Relaxed structures: CaGa4O7

Biaxial strain was applied to CaGa4O7 in the (001) plane. Positive strain is tensile. The atoms and the rest of the lattice relaxed, so that the only stress is the imposed one.

CaGa4O7 (C2/c), -2% biaxial strain in the (001) plane, relaxed in PBE:
{"group": "C2/c", "cell": {"a": 13.008, "b": 9.038, "c": 5.749, "beta": 103.68}, "sites": [["Ca", "4e", 0, 0.2875, 0.75], ["Ga", "8f", 0.1231, 0.0647, 0.2491], ["Ga", "8f", 0.1581, 0.4161, 0.3164], ["O", "4e", 0, 0.0357, 0.75], ["O", "8f", 0.1126, 0.2522, 0.1322], ["O", "8f", 0.1143, 0.4298, 0.5997], ["O", "8f", 0.193, 0.064, 0.5787]]}

CaGa4O7 (C2/c), -1% biaxial strain in the (001) plane, relaxed in PBE:
{"group": "C2/c", "cell": {"a": 13.141, "b": 9.13, "c": 5.715, "beta": 104.06}, "sites": [["Ca", "4e", 0, 0.2893, 0.75], ["Ga", "8f", 0.122, 0.0647, 0.2472], ["Ga", "8f", 0.1589, 0.4158, 0.3161], ["O", "4e", 0, 0.0358, 0.75], ["O", "8f", 0.1126, 0.2518, 0.1339], ["O", "8f", 0.1141, 0.4311, 0.5988], ["O", "8f", 0.193, 0.0625, 0.5793]]}

CaGa4O7 (C2/c), +1% biaxial strain in the (001) plane, relaxed in PBE:
{"group": "C2/c", "cell": {"a": 13.407, "b": 9.315, "c": 5.649, "beta": 104.94}, "sites": [["Ca", "4e", 0, 0.2939, 0.75], ["Ga", "8f", 0.12, 0.0647, 0.2426], ["Ga", "8f", 0.1607, 0.4151, 0.3153], ["O", "4e", 0, 0.0353, 0.75], ["O", "8f", 0.1128, 0.2511, 0.1366], ["O", "8f", 0.114, 0.434, 0.5961], ["O", "8f", 0.1928, 0.0599, 0.58]]}

CaGa4O7 (C2/c), +2% biaxial strain in the (001) plane, relaxed in PBE:
{"group": "C2/c", "cell": {"a": 13.539, "b": 9.407, "c": 5.617, "beta": 105.54}, "sites": [["Ca", "4e", 0, 0.2979, 0.75], ["Ga", "8f", 0.1189, 0.0647, 0.2388], ["Ga", "8f", 0.1618, 0.4147, 0.3145], ["O", "4e", 0, 0.0349, 0.75], ["O", "8f", 0.1131, 0.2509, 0.137], ["O", "8f", 0.1138, 0.436, 0.5932], ["O", "8f", 0.1925, 0.0588, 0.5796]]}

CaGa4O7 (C2/c), +2% biaxial strain in the (001) plane, other dimensions held, relaxed in PBE:
{"group": "C2/c", "cell": {"a": 13.539, "b": 9.407, "c": 5.689, "beta": 104.73}, "sites": [["Ca", "4e", 0, 0.294, 0.75], ["Ga", "8f", 0.12, 0.0654, 0.2446], ["Ga", "8f", 0.1612, 0.4157, 0.3158], ["O", "4e", 0, 0.0336, 0.75], ["O", "8f", 0.1127, 0.2515, 0.1408], ["O", "8f", 0.1143, 0.4354, 0.5959], ["O", "8f", 0.1931, 0.0566, 0.5795]]}
